Relaxed structures: VBr3

In VBr3, the spins of the V atoms were started parallel, alternating in sign from one plane of V to the next, or absent. The atoms, the lattice and the sizes of the moments relaxed in each state.

VBr3 (C2/m), spins ferromagnetic, relaxed in r2SCAN+D3(BJ):
{"group": "C2/m", "cell": {"a": 6.371, "b": 11.053, "c": 6.492, "beta": 108.74}, "sites": [["Br", "4i", 0.2299, 0, 0.2375], ["Br", "8j", 0.2491, 0.3275, 0.2337], ["V", "4g", 0, 0.1661, 0]]}

VBr3 (C2/m), spins ferromagnetic, relaxed in rVV10:
{"group": "C2/m", "cell": {"a": 6.408, "b": 11.072, "c": 6.477, "beta": 109.27}, "sites": [["Br", "4i", 0.232, 0, 0.2449], ["Br", "8j", 0.2469, 0.1737, 0.7605], ["V", "4g", 0, 0.1659, 0]]}

VBr3 (C2/m), spins ferromagnetic, relaxed in HSE06+D3(BJ):
{"group": "C2/m", "cell": {"a": 6.322, "b": 10.953, "c": 6.391, "beta": 108.9}, "sites": [["Br", "4i", 0.232, 0, 0.2403], ["Br", "8j", 0.2495, 0.3279, 0.2365], ["V", "4g", 0, 0.1663, 0]]}

VBr3 (C2/m), spins alternating (001) planes, relaxed in r2SCAN+D3(BJ):
{"group": "C2/m", "cell": {"a": 6.37, "b": 11.058, "c": 6.493, "beta": 108.74}, "sites": [["Br", "4i", 0.2297, 0, 0.2375], ["Br", "8j", 0.2492, 0.3274, 0.2336], ["V", "4g", 0, 0.166, 0]]}

VBr3 (C2/m), spins alternating (001) planes, relaxed in rVV10:
{"group": "C2/m", "cell": {"a": 6.409, "b": 11.034, "c": 6.494, "beta": 109.21}, "sites": [["Br", "4i", 0.233, 0, 0.2461], ["Br", "8j", 0.2487, 0.173, 0.7623], ["V", "4g", 0, 0.1649, 0]]}

VBr3 (C2/m), spins alternating (001) planes, relaxed in HSE06+D3(BJ):
{"group": "C2/m", "cell": {"a": 6.321, "b": 10.955, "c": 6.389, "beta": 108.91}, "sites": [["Br", "4i", 0.2321, 0, 0.2405], ["Br", "8j", 0.2496, 0.3279, 0.2366], ["V", "4g", 0, 0.1663, 0]]}

VBr3 (C2/m), spins alternating (100) planes, relaxed in r2SCAN+D3(BJ) (doubtful):
{"group": "C2/m", "cell": {"a": 6.438, "b": 10.989, "c": 6.625, "beta": 109.81}, "sites": [["Br", "4i", 0.2221, 0, 0.237], ["Br", "8j", 0.2464, 0.1772, 0.7643], ["V", "4g", 0, 0.1707, 0]]}

VBr3 (C2/m), spins alternating (100) planes, relaxed in rVV10:
{"group": "C2/m", "cell": {"a": 6.389, "b": 10.889, "c": 6.513, "beta": 109.0}, "sites": [["Br", "4i", 0.2374, 0, 0.2542], ["Br", "8j", 0.246, 0.3278, 0.2348], ["V", "4g", 0, 0.158, 0]]}

VBr3 (C2/m), spins alternating (100) planes, relaxed in HSE06+D3(BJ):
{"group": "C2/m", "cell": {"a": 6.326, "b": 10.958, "c": 6.47, "beta": 109.28}, "sites": [["Br", "4i", 0.2248, 0, 0.2437], ["Br", "8j", 0.2475, 0.1747, 0.7631], ["V", "4g", 0, 0.1669, 0]]}

VBr3 (C2/m), no spin, relaxed in r2SCAN+D3(BJ):
{"group": "C2/m", "cell": {"a": 6.251, "b": 10.227, "c": 6.569, "beta": 106.74}, "sites": [["Br", "4i", 0.2461, 0, 0.2723], ["Br", "8j", 0.2413, 0.3302, 0.2169], ["V", "4g", 0, 0.1304, 0]]}

VBr3 (C2/m), no spin, relaxed in rVV10:
{"group": "C2/m", "cell": {"a": 6.304, "b": 10.419, "c": 6.531, "beta": 106.88}, "sites": [["Br", "4i", 0.2491, 0, 0.2734], ["Br", "8j", 0.2427, 0.3297, 0.2239], ["V", "4g", 0, 0.1325, 0]]}

VBr3 (C2/m), no spin, relaxed in HSE06+D3(BJ):
{"group": "C2/m", "cell": {"a": 6.187, "b": 9.959, "c": 6.478, "beta": 106.32}, "sites": [["Br", "4i", 0.2479, 0, 0.2799], ["Br", "8j", 0.2379, 0.3316, 0.2169], ["V", "4g", 0, 0.1255, 0]]}
